Computed properties of Cs3RbBr2I2 (R-3m)

The starting structure is that of CsI (Fm-3m), with 1/2 of the I replaced by Br and 1/4 of the Cs replaced by Rb in one ordered arrangement.

The DFT code relaxed the cell in PBEsol, with the DFT code's soft PAW datasets, plane waves to 420 eV, Gaussian smearing of 0.02 eV. That geometry also served for the hybrid PBEsol0. A copy was also relaxed with the machine-learned potential PET-MAD-S 1.6.

Computing times, on virtual CPUs of a shared Intel Xeon (Granite Rapids) server
Method | k-points | One run
PBEsol | 6×6×6 | 50 s on 2 CPUs
PBEsol0 | 3×3×3 | 8 min on 1 CPU
PET-MAD-S 1.6 | n/a | under 1 s on 1 CPU
One run is the wall time to compute the 8-atom cell from scratch, at fixed geometry with those k-points, plus any analysis of its bands, orbitals and charges, which differs between methods.

Spin-orbit coupling is left out of the properties listed below, though the crystal holds I. The formation energy's elemental references include the Br2 molecule and the I2 molecule.

The crystal is trigonal (R-3m). Its primitive cell in extended XYZ format, in Å:
8
Lattice="-5.1607 0 0 -2.5804 -4.4693 0 0 -2.9795 17.0219" pbc="T T T"
Br -2.58 -1.49 1.819
Br -5.161 -5.959 15.203
Rb 0 0 0
I -5.161 -2.98 10.839
I -2.58 -4.469 6.183
Cs -5.161 -2.98 3.856
Cs -2.58 -4.469 13.166
Cs -2.58 -1.49 8.511

Rb has 6 Br at 3.49 Å.

Property | PBEsol | PBEsol0 | PET-MAD-S 1.6
Band gap (eV) | 3.81 | 5.52 | n/a
Formation energy (eV/atom) | −1.786 | n/a | −2.000
Volume per atom (Å³) | 49.08 | n/a | 51.39
Bulk modulus (GPa) | n/a | n/a | 10

In PBEsol the gap is direct; the valence edge is mainly I p; the conduction edge is mainly Cs s and Rb s.

At 0 K, PET-MAD-S 1.6 finds no imaginary vibration in a supercell of 32 atoms.